RbKScSbTe4 (P2/m)

This crystal was derived from K2ScSbTe4 (P2/m) by replacing 50% of the K by Rb in an ordered pattern.

Method
Structure relaxed by r2SCAN in the program VASP. Relaxed separately: the hybrid HSE06 (VASP), PBEsol (VASP) and the machine-learned potential PET-OMAD-S+D3(BJ).

Computing times, on virtual CPUs of a shared Intel Xeon server
Method | k-points | One run
r2SCAN (VASP) | 4×6×3 | not given
r2SCAN (GPAW) | 4×6×3 | 17 min on 8 CPUs
PBEsol (VASP) | 4×6×3 | not given
SCAN (GPAW) | 4×6×3 | 8.9 min on 4 CPUs
mBEEF (VASP) | 4×6×3 | not given
DD-PBE0 (VASP) | 2×3×2 | not given
HSE06 (VASP) | 2×4×2 | not given
PET-OMAD-S+D3(BJ) | n/a | under 1 s on 1 CPU
One run is the wall time to compute the 8-atom cell from scratch, at fixed geometry with those k-points, plus any analysis of its bands, orbitals and charges, which differs between methods. One run of DD-PBE0 (VASP) leaves out the run for its permittivity. Semilocal runs correct the energies, forces and stresses of HSE06 (VASP) for a coarse k-mesh, and a single run's time leaves them out.

Spin-orbit coupling is left out of the properties listed below, though the crystal holds Sb and Te. The HSE06 k-mesh is coarse, which can put its gap about 0.05 eV off.

Structure
The crystal is monoclinic (P2/m). Its primitive cell in fractional coordinates:
a, b, c = 7.703, 4.411, 8.689 Å; α, β, γ = 90°, 106.81°, 90°
Rb 0 0 0
K 0.5 0.5 0
Sc 0 0.5 0.5
Sb 0.5 0 0.5
Te 0.2251 0 0.695
Te 0.7749 0 0.305
Te 0.2582 0.5 0.3027
Te 0.7418 0.5 0.6973

Rb has 6 Te at 3.56 to 3.57 Å; K has 6 Te at 3.62 to 3.64 Å; Sc has 6 Te at 2.98 to 3.01 Å.

Properties
Property | r2SCAN | HSE06 | PBEsol | PET-OMAD-S+D3(BJ)
Band gap (eV) | 1.40 | 1.66 | 1.17 | n/a
Formation energy (eV/atom) | −1.047 | −1.007 | −0.871 | −0.869
Volume per atom (Å³) | 35.32 | 35.04 | 34.03 | 32.09
Bulk modulus (GPa) | 31 | n/a | 31 | 35
Harmonic-mean electron mass (m_e) | 0.238 | n/a | 0.201 | n/a
Shear modulus (GPa) | 19 | n/a | 18 | 21
Debye temperature from elasticity (K) | 201 | n/a | 195 | 208

In r2SCAN the gap is direct; the valence edge is mainly Te p and Sb s; the conduction edge is mainly Sb p and Sc d.

Stability
At 0 K, PBEsol finds no imaginary vibration at the zone centre. Its r2SCAN energy of mixing from K2ScSbTe4 and Rb2ScSbTe4 in the P2/m structure is +6 meV/atom.